Relaxed structures: Ga3Te2Se

Sheets with different numbers of layers were taken from layered Ga3Te2Se, stacked as in the bulk. Each sheet stands free in vacuum, and its atoms and in-plane lattice relaxed.

A sheet of Ga3Te2Se (Cm), 1 layer, relaxed in PBE+D3(BJ):
12
Lattice="4.0003 0 0 -2.0002 11.4911 0 0 0 18.517" pbc="T T F"
Te 0 6.206 6.449
Se 2 9.664 7.298
Se 2 2.784 7.47
Ga 2 7.255 7.869
Ga 0 4.173 8.159
Ga 0 10.32 8.698
Ga 2 1.175 9.36
Ga 2 7.334 10.306
Ga 0 4.217 10.596
Te 0 8.945 11.037
Te 0 1.594 11.101
Te 2 5.278 11.995

A sheet of Ga3Te2Se (Cm), 2 layers, relaxed in PBE+D3(BJ):
24
Lattice="4.008 0 0 -2.004 11.5327 0 0 0 25.7374" pbc="T T F"
Te 0 6.227 6.42
Se 2.004 9.697 7.279
Se 2.004 2.807 7.458
Ga 2.004 7.28 7.832
Ga 0 4.199 8.144
Ga 0 10.358 8.676
Ga 2.004 1.183 9.338
Ga 2.004 7.319 10.269
Ga 0 4.261 10.583
Te 0 8.93 10.98
Te 0 1.64 11.068
Te 2.004 5.3 11.989
Te 2.004 10.605 13.743
Se 2.004 2.525 14.527
Se 0 7.189 14.709
Ga 2.004 0.124 15.139
Ga 2.004 8.564 15.419
Ga 0 3.2 15.918
Ga 0 5.551 16.577
Ga 2.004 0.219 17.569
Ga 2.004 8.595 17.851
Te 0 1.842 18.272
Te 2.004 5.96 18.32
Te 0 9.672 19.239
